Computed properties of Co4HfZrSi3Ge (Amm2)

This crystal was modelled from Co4HfZrSi4 (Cmmm; itself made from Co2HfSi2 by substitution) by replacing 25% of the Si by Ge in an ordered pattern.

How was it computed?
PBEsol: plane-wave DFT (GPAW), gave the structure
MACE-MPA-0: machine-learned potential, relaxed for itself
PBE: plane-wave DFT (VASP), relaxed for itself

Computing times, on virtual CPUs of a shared server
Method | k-points | One run
PBEsol (GPAW) | 7×7×6 | 2.2 min on 6 CPUs
PBE (VASP) | 7×7×6 | not given
MACE-MPA-0 | n/a | under 1 s on 1 CPU
One run is the wall time to compute the 10-atom cell from scratch, at fixed geometry with those k-points, plus any analysis of its bands, orbitals and charges, which differs between methods.

The density of states is a broadened average over interpolated bands, and can be 20% or more from the value at the Fermi level itself. The properties listed below are for a state with no moment on Co.

What does the calculation predict?
Property | PBEsol | MACE-MPA-0 | PBE
Formation energy (eV/atom) | −0.766 | −0.702 | −0.698
Volume per atom (Å³) | 13.40 | 13.78 | 13.75
Bulk modulus (GPa) | n/a | 181 | n/a
Density of states within 0.4 eV of E_F (states/eV per atom) | 0.59 | n/a | 0.62

It has no band gap in PBEsol.

What is known of its stability?
At 0 K, MACE-MPA-0 finds no imaginary vibration in a supercell of 80 atoms.

Where are the atoms?
The crystal is orthorhombic (Amm2). Its primitive cell in POSCAR format:
Co4HfZrSi3Ge
1.0
0 2.6316 -4.8357
0 2.6316 4.8357
5.2637 0 0
Ge Si Co Zr Hf
1 3 4 1 1
Direct
0.3826 0.6174 0
0.6268 0.3732 0
0.8775 0.1225 0.5
0.1192 0.8808 0.5
0.4981 0.0033 0.7465
0.9967 0.5019 0.7465
0.9967 0.5019 0.2535
0.4981 0.0033 0.2535
0.5025 0.4975 0.5
0.0017 0.9983 0